YCrB4 (Pbam)

The starting structure is Materials Project mp-20450.

Method
VASP relaxed the atoms and the lattice in PBE, with PBE PAW potentials (B, Cr_pv, Y_sv), a 520 eV cutoff, Gaussian smearing of 0.1 eV and 5×2×8 k-points along the computed cell's own vectors. The spins are collinear and spin–orbit coupling is left out, so no moment has an orbital part. An atom's moment is the part within a sphere round it, so the atoms' moments needn't add up to the cell's. In a test, such moments on V to Ni lay typically 0.2 to 0.4 μB from measured ordered moments. In a test, a search of spin orders like the one below ended with antiparallel spins for three in four known antiferromagnets, and with parallel ones for seven in eight ferromagnets.

Computing times, on virtual CPUs of a shared Intel Xeon server
Method | k-points | Work | Runs | Total CPU time
PBE (VASP) | 5×2×8 | 1 cell of 24 atoms, relaxed | 7 | 4 h
A total includes any relaxation, mostly from another method's geometry, and further runs for band edges, spin states, other properties or references, whose cells and meshes can differ.

The PBE formation energy is against the pure elements, each relaxed by the same method, and has no fitted corrections. In a test on known compounds, such values lay typically 0.05 eV per atom from measured enthalpies, and over 0.18 in one case of ten. It doesn't show whether the crystal is stable against other compounds.

Results
Net spin moment of the 24-atom cell: PBE gives 0.00 μB
Formation energy: PBE gives −0.672 eV/atom
Volume: PBE gives 9.75 Å³ per atom

In PBE the state given has antiparallel spins that cancel, and a gap at the computed k-points. Its spins started with sizes of 3 μB on Cr. The crystal was first relaxed from a start with parallel spins, and two other patterns of signs were then tried at that geometry. The lower lay 37 meV per atom of Cr below the first state, so it was relaxed in its turn and is the one given. The first had no atom with a moment of 0.1 μB or more, with a net moment of 0.00 μB for this cell. An order that wasn't tried may lie lower. The relaxation kept the symmetry of the atoms and their starting spins. Any distortions of under 0.02 Å were then averaged out.

Structure
The crystal is orthorhombic (Pbam). Its 24-atom cell in fractional coordinates:
a, b, c = 5.934, 11.466, 3.441 Å; α, β, γ = 90°, 90°, 90°
B 0.0247 0.6915 0.5
B 0.9753 0.3085 0.5
B 0.5247 0.8085 0.5
B 0.4753 0.1915 0.5
B 0.1132 0.5468 0.5
B 0.8868 0.4532 0.5
B 0.6132 0.9532 0.5
B 0.3868 0.0468 0.5
B 0.2812 0.3159 0.5
B 0.7188 0.6841 0.5
B 0.7812 0.1841 0.5
B 0.2188 0.8159 0.5
B 0.3626 0.4675 0.5
B 0.6374 0.5325 0.5
B 0.8626 0.0325 0.5
B 0.1374 0.9675 0.5
Cr 0.3762 0.9193 0
Cr 0.6238 0.0807 0
Cr 0.8762 0.5807 0
Cr 0.1238 0.4193 0
Y 0.3757 0.6508 0
Y 0.6243 0.3492 0
Y 0.8757 0.8492 0
Y 0.1243 0.1508 0

Spin moments in μB, in the same order of atoms:
PBE: 0.02 −0.02 −0.02 0.02 0.00 0.00 0.00 0.00 −0.02 0.02 0.02 −0.02 −0.02 0.02 0.02 −0.02 1.03 −1.03 −1.03 1.03 0.00 0.00 0.00 0.00

Experiment
The measured lattice constant c is 3.461 Å (Kuz’ma, 1970; the middle of 3 reports), while PBE gives 3.441 Å. The measured lattice constant a is 5.9425 Å at 294 K (Tokuda et al., 2023; the middle of 3 reports), while PBE gives 5.934 Å. The measured lattice constant b is 11.4695 Å (Flipo et al., 2021; the middle of 3 reports), while PBE gives 11.466 Å.